Relaxed structures: CrIr

Films of CrIr with (11-20) faces were cut to different thicknesses. Each has the bulk's composition, and bare surfaces. The in-plane lattice was held at the bulk's, and all atoms relaxed.

CrIr (P-6m2), relaxed in TM (VASP):
{"group": "P-6m2", "cell": {"a": 2.655, "c": 4.181}, "sites": [["Cr", "1a", 0, 0, 0], ["Ir", "1d", "1/3", "2/3", 0.5]]}

The (11-20) surface of CrIr (P-6m2), 4.0 Å film, spin-polarized, relaxed in r2SCAN (our DFT code) (doubtful: the cells may be in different spin or electronic states, so their differences needn't come from the stated change):
6
Lattice="4.1927 0 0 0 4.6138 0 0 0 15.6558" pbc="T T F"
Cr 0 2.399 6.137
Ir 2.096 0.722 6.522
Ir 2.096 2.99 7.828
Cr 0 4.61 7.828
Ir 2.096 0.722 9.134
Cr 0 2.399 9.519

The (11-20) surface of CrIr (P-6m2), 4.0 Å film, spin-polarized, relaxed in PBEsol (our DFT code):
6
Lattice="4.1757 0 0 0 4.5973 0 0 0 15.6558" pbc="T T F"
Ir 2.088 0.876 6.534
Cr 0 2.112 6.751
Cr 0 0.042 7.828
Ir 2.088 3.176 7.828
Cr 0 2.112 8.905
Ir 2.088 0.876 9.122

The (11-20) surface of CrIr (P-6m2), 4.0 Å film, spin-polarized, relaxed in r2SCAN+rVV10 (our DFT code) (doubtful: the cells may be in different spin or electronic states, so their differences needn't come from the stated change):
6
Lattice="4.1823 0 0 0 4.6018 0 0 0 15.6558" pbc="T T F"
Cr 0 2.397 6.144
Ir 2.091 0.716 6.522
Ir 2.091 2.979 7.828
Cr 0 4.601 7.828
Ir 2.091 0.716 9.134
Cr 0 2.397 9.511

The (11-20) surface of CrIr (P-6m2), 6.6 Å film, relaxed in r2SCAN (our DFT code) (doubtful: the cells may be in different spin or electronic states, so their differences needn't come from the stated change):
10
Lattice="4.1927 0 0 0 4.6138 0 0 0 18.3117" pbc="T T F"
Ir 2.096 0.843 6.553
Cr 0 2.079 6.77
Ir 2.096 3.157 7.783
Cr 0 0.046 7.853
Ir 2.096 0.82 9.156
Cr 0 2.312 9.156
Cr 0 0.046 10.458
Ir 2.096 3.157 10.529
Cr 0 2.079 11.542
Ir 2.096 0.843 11.759

The (11-20) surface of CrIr (P-6m2), 6.6 Å film, relaxed in PBEsol (our DFT code):
10
Lattice="4.1757 0 0 0 4.5973 0 0 0 18.3117" pbc="T T F"
Ir 2.088 0.837 6.562
Cr 0 2.083 6.764
Ir 2.088 3.141 7.794
Cr 0 0.043 7.852
Ir 2.088 0.814 9.156
Cr 0 2.303 9.156
Cr 0 0.043 10.46
Ir 2.088 3.141 10.517
Cr 0 2.083 11.547
Ir 2.088 0.837 11.75

The (11-20) surface of CrIr (P-6m2), 6.6 Å film, relaxed in r2SCAN+rVV10 (our DFT code) (doubtful: the cells may be in different spin or electronic states, so their differences needn't come from the stated change):
10
Lattice="4.1823 0 0 0 4.6018 0 0 0 18.3117" pbc="T T F"
Ir 2.091 0.838 6.555
Cr 0 2.081 6.769
Ir 2.091 3.147 7.788
Cr 0 0.044 7.855
Ir 2.091 0.816 9.156
Cr 0 2.305 9.156
Cr 0 0.044 10.457
Ir 2.091 3.147 10.523
Cr 0 2.081 11.543
Ir 2.091 0.838 11.757

The (11-20) surface of CrIr (P-6m2), 6.6 Å film, relaxed in TM (VASP):
10
Lattice="4.1809 0 0 0 4.5983 0 0 0 18.3117" pbc="T T F"
Ir 2.09 0.832 6.555
Cr 0 2.095 6.773
Ir 2.09 3.137 7.796
Cr 0 0.043 7.852
Ir 2.09 0.81 9.156
Cr 0 2.301 9.156
Cr 0 0.043 10.459
Ir 2.09 3.137 10.516
Cr 0 2.095 11.539
Ir 2.09 0.832 11.757

The (11-20) surface of CrIr (P-6m2), 9.3 Å film, relaxed in r2SCAN (our DFT code) (doubtful: the cells may be in different spin or electronic states, so their differences needn't come from the stated change):
14
Lattice="4.1927 0 0 0 4.6138 0 0 0 20.9675" pbc="T T F"
Ir 2.096 0.839 6.541
Cr 0 2.127 6.822
Ir 2.096 3.145 7.78
Cr 0 0.033 7.861
Cr 0 2.305 9.126
Ir 2.096 0.787 9.171
Ir 2.096 3.086 10.484
Cr 0 4.587 10.484
Ir 2.096 0.787 11.797
Cr 0 2.305 11.841
Cr 0 0.033 13.107
Ir 2.096 3.145 13.188
Cr 0 2.127 14.145
Ir 2.096 0.839 14.426

The (11-20) surface of CrIr (P-6m2), 9.3 Å film, relaxed in PBEsol (our DFT code):
14
Lattice="4.1757 0 0 0 4.5973 0 0 0 20.9675" pbc="T T F"
Ir 2.088 0.833 6.556
Cr 0 2.132 6.819
Ir 2.088 3.128 7.796
Cr 0 0.033 7.861
Cr 0 2.294 9.132
Ir 2.088 0.782 9.177
Ir 2.088 3.073 10.484
Cr 0 4.572 10.484
Ir 2.088 0.782 11.791
Cr 0 2.294 11.835
Cr 0 0.033 13.107
Ir 2.088 3.128 13.172
Cr 0 2.132 14.148
Ir 2.088 0.833 14.412

The (11-20) surface of CrIr (P-6m2), 9.3 Å film, relaxed in r2SCAN+rVV10 (our DFT code) (doubtful: the cells may be in different spin or electronic states, so their differences needn't come from the stated change):
14
Lattice="4.1823 0 0 0 4.6018 0 0 0 20.9675" pbc="T T F"
Ir 2.091 0.833 6.547
Cr 0 2.127 6.82
Ir 2.091 3.134 7.789
Cr 0 0.033 7.866
Cr 0 2.299 9.132
Ir 2.091 0.785 9.173
Ir 2.091 3.077 10.484
Cr 0 4.578 10.484
Ir 2.091 0.785 11.795
Cr 0 2.299 11.835
Cr 0 0.033 13.102
Ir 2.091 3.134 13.179
Cr 0 2.127 14.148
Ir 2.091 0.833 14.421

The (11-20) surface of CrIr (P-6m2), 9.3 Å film, relaxed in TM (VASP):
14
Lattice="4.1809 0 0 0 4.5983 0 0 0 20.9675" pbc="T T F"
Ir 2.09 0.828 6.549
Cr 0 2.145 6.823
Ir 2.09 3.125 7.798
Cr 0 0.033 7.862
Cr 0 2.294 9.131
Ir 2.09 0.781 9.172
Ir 2.09 3.073 10.484
Cr 0 4.571 10.484
Ir 2.09 0.781 11.795
Cr 0 2.294 11.837
Cr 0 0.033 13.106
Ir 2.09 3.125 13.17
Cr 0 2.145 14.145
Ir 2.09 0.828 14.419

The (11-20) surface of CrIr (P-6m2), 12.0 Å film, relaxed in r2SCAN (our DFT code) (doubtful: the cells may be in different spin or electronic states, so their differences needn't come from the stated change):
18
Lattice="4.1927 0 0 0 4.6138 0 0 0 23.6234" pbc="T T F"
Ir 2.096 0.834 6.529
Cr 0 2.113 6.809
Cr 0 0.03 7.848
Ir 2.096 3.136 7.781
Cr 0 2.298 9.136
Ir 2.096 0.777 9.155
Ir 2.096 3.088 10.482
Cr 0 4.612 10.495
Ir 2.096 0.796 11.812
Cr 0 2.34 11.812
Ir 2.096 3.088 13.141
Cr 0 4.612 13.129
Ir 2.096 0.777 14.468
Cr 0 2.298 14.487
Cr 0 0.03 15.775
Ir 2.096 3.136 15.842
Cr 0 2.113 16.814
Ir 2.096 0.834 17.094

The (11-20) surface of CrIr (P-6m2), 12.0 Å film, relaxed in PBEsol (our DFT code):
18
Lattice="4.1757 0 0 0 4.5973 0 0 0 23.6234" pbc="T T F"
Ir 2.088 0.828 6.549
Cr 0 2.117 6.809
Ir 2.088 3.12 7.801
Cr 0 0.033 7.854
Cr 0 2.29 9.146
Ir 2.088 0.774 9.169
Ir 2.088 3.076 10.487
Cr 0 4.594 10.496
Ir 2.088 0.788 11.812
Cr 0 2.325 11.812
Ir 2.088 3.076 13.137
Cr 0 4.594 13.127
Ir 2.088 0.774 14.455
Cr 0 2.29 14.477
Cr 0 0.033 15.769
Ir 2.088 3.12 15.822
Cr 0 2.117 16.814
Ir 2.088 0.828 17.075

The (11-20) surface of CrIr (P-6m2), 12.0 Å film, relaxed in r2SCAN+rVV10 (our DFT code) (doubtful: the cells may be in different spin or electronic states, so their differences needn't come from the stated change):
18
Lattice="4.1823 0 0 0 4.6018 0 0 0 23.6234" pbc="T T F"
Ir 2.091 0.828 6.538
Cr 0 2.113 6.811
Ir 2.091 3.125 7.793
Cr 0 0.03 7.856
Cr 0 2.293 9.145
Ir 2.091 0.775 9.162
Ir 2.091 3.08 10.485
Cr 0 4.601 10.497
Ir 2.091 0.792 11.812
Cr 0 2.333 11.812
Ir 2.091 3.08 13.138
Cr 0 4.601 13.126
Ir 2.091 0.775 14.462
Cr 0 2.293 14.479
Cr 0 0.03 15.767
Ir 2.091 3.125 15.831
Cr 0 2.113 16.812
Ir 2.091 0.828 17.086

The (11-20) surface of CrIr (P-6m2), 12.0 Å film, relaxed in TM (VASP):
18
Lattice="4.1809 0 0 0 4.5983 0 0 0 23.6234" pbc="T T F"
Ir 2.09 0.823 6.543
Cr 0 2.133 6.817
Ir 2.09 3.117 7.804
Cr 0 0.032 7.855
Cr 0 2.288 9.144
Ir 2.09 0.772 9.163
Ir 2.09 3.076 10.488
Cr 0 4.594 10.496
Ir 2.09 0.789 11.812
Cr 0 2.327 11.812
Ir 2.09 3.076 13.136
Cr 0 4.594 13.127
Ir 2.09 0.772 14.46
Cr 0 2.288 14.479
Cr 0 0.032 15.768
Ir 2.09 3.117 15.82
Cr 0 2.133 16.807
Ir 2.09 0.823 17.081
